Orthorhombic Mg3HgSe2Te2 from first principles

Mg3HgSe2Te2 was built from Cd3HgSe2Te2 (Amm2; itself made from CdTe by substitution) by replacing Cd by Mg.

The geometry is from HSE06 (VASP, 450 eV cutoff) under symmetry constraints. Values from r2SCAN (VASP) and the machine-learned potential PET-OMat-S follow a separate relaxation.

Computing times, on virtual CPUs of a shared AMD EPYC server
Method | k-points | One run
HSE06 (VASP) | 3×2×2 | 4.3 min on 1 CPU
r2SCAN (VASP) | 6×4×4 | 4.2 min on 2 CPUs
sX-LDA (VASP) | 3×2×2 | 7.1 min on 1 CPU
HSE06+BSE (VASP) | 7×4×4 | 47 min on 16 CPUs
PET-OMat-S | n/a | 1.2 s on 1 CPU
One run is the wall time to compute the 8-atom cell from scratch, at fixed geometry with those k-points, plus any analysis of its bands, orbitals and charges, which differs between methods. Semilocal runs correct the energies, forces and stresses of HSE06 (VASP) for a coarse k-mesh, and a single run's time leaves them out. The time of a method with +BSE in its name includes its semilocal bands and screening, but not the run whose gap it borrows.

Spin-orbit coupling is left out of the properties listed below, though the crystal holds Hg and Te. Optical values are for the mean permittivity over polarisations, from direct transitions, broadened by 0.1 eV or more, and lack excitons, local fields and phonons. They have a k-mesh of their own (10×6×6), which can leave them a few per cent off. For HSE06 they come from its own bands, often on a coarser mesh. The onset of absorption is not the band gap. In tests on known crystals, it was typically 23% too low in PBEsol and 8% too low in r2SCAN, but 9% too high with the hybrid HSE06. In tests on transparent crystals, the index at 589 nm was typically 11% too high in PBEsol and 6% too high in r2SCAN, and 3 or 4% off with the hybrid HSE06. The HSE06 k-mesh is coarse, which can put its gap about 0.1 eV off.

The crystal is orthorhombic (Amm2). Its primitive cell in extended XYZ format, in Å:
8
Lattice="4.4324 0 0 0 4.4149 6.2156 0 -4.4149 6.2156" pbc="T T T"
Se 2.216 0 7.796
Se 2.216 0 1.615
Mg 2.216 2.211 9.188
Mg 2.216 -2.211 9.188
Mg 0 0 6.405
Te 0 2.135 4.638
Te 0 -2.135 4.638
Hg 0 0 0.041

Mg has 2 Se at 2.59 to 2.62 and 2 Te at 2.77 Å; Hg has 2 Se at 2.72 and 2 Te at 2.80 Å.

At 0 K, PET-OMat-S finds no imaginary vibration in a supercell of 16 atoms.

Property | HSE06 | r2SCAN | PET-OMat-S
Band gap (eV) | 1.68 | 1.24 | n/a
Formation energy (eV/atom) | −0.971 | −0.978 | −0.824
Volume per atom (Å³) | 30.41 | 30.41 | 31.30
Onset of strong absorption (10 per μm), in eV | 2.94 | 2.43 | n/a
Reflectance at 589 nm (%) | 20.2 | 22.1 | n/a
Refractive index at 589 nm | 2.61 | 2.75 | n/a

In HSE06 the gap is direct; the valence edge is mainly Te p. LDA in the program GPAW disagrees on the band gap, giving 0.77 eV. PBEsol in the program VASP disagrees on the band gap, giving 0.82 eV.